Relaxed structures: K2TaBiO6

In K2TaBiO6, every K atom was replaced by Na or Cs. Each began in the structure of K2TaBiO6, and the atoms and the lattice relaxed within its symmetry.

K2TaBiO6 (Fm-3m), relaxed in r2SCAN (VASP):
{"group": "Fm-3m", "cell": {"a": 8.157}, "sites": [["Bi", "4a", 0, 0, 0], ["K", "8c", 0.25, 0.25, 0.25], ["O", "24e", 0, 0, 0.2568], ["Ta", "4b", 0, 0, 0.5]]}

K2TaBiO6 (Fm-3m), relaxed in MS1 (VASP):
{"group": "Fm-3m", "cell": {"a": 8.201}, "sites": [["Bi", "4a", 0, 0, 0], ["K", "8c", 0.25, 0.25, 0.25], ["O", "24e", 0, 0, 0.2579], ["Ta", "4b", 0, 0, 0.5]]}

Na2TaBiO6 (Fm-3m), unstable to distortion according to a learned potential, relaxed in PBEsol (Quantum ESPRESSO):
{"group": "Fm-3m", "cell": {"a": 8.06}, "sites": [["Bi", "4a", 0, 0, 0], ["Na", "8c", 0.25, 0.25, 0.25], ["O", "24e", 0, 0, 0.2571], ["Ta", "4b", 0, 0, 0.5]]}

Na2TaBiO6 (Fm-3m), unstable to distortion according to a learned potential, relaxed in MS1 (VASP):
{"group": "Fm-3m", "cell": {"a": 8.09}, "sites": [["Bi", "4a", 0, 0, 0], ["Na", "8c", 0.25, 0.25, 0.25], ["O", "24e", 0, 0, 0.2567], ["Ta", "4b", 0, 0, 0.5]]}

Cs2TaBiO6 (Fm-3m), relaxed in PBEsol (Quantum ESPRESSO):
{"group": "Fm-3m", "cell": {"a": 8.406}, "sites": [["Bi", "4a", 0, 0, 0], ["Cs", "8c", 0.25, 0.25, 0.25], ["O", "24e", 0, 0, 0.2621], ["Ta", "4b", 0, 0, 0.5]]}

Cs2TaBiO6 (Fm-3m), relaxed in MS1 (VASP):
{"group": "Fm-3m", "cell": {"a": 8.492}, "sites": [["Bi", "4a", 0, 0, 0], ["Cs", "8c", 0.25, 0.25, 0.25], ["O", "24e", 0, 0, 0.2624], ["Ta", "4b", 0, 0, 0.5]]}
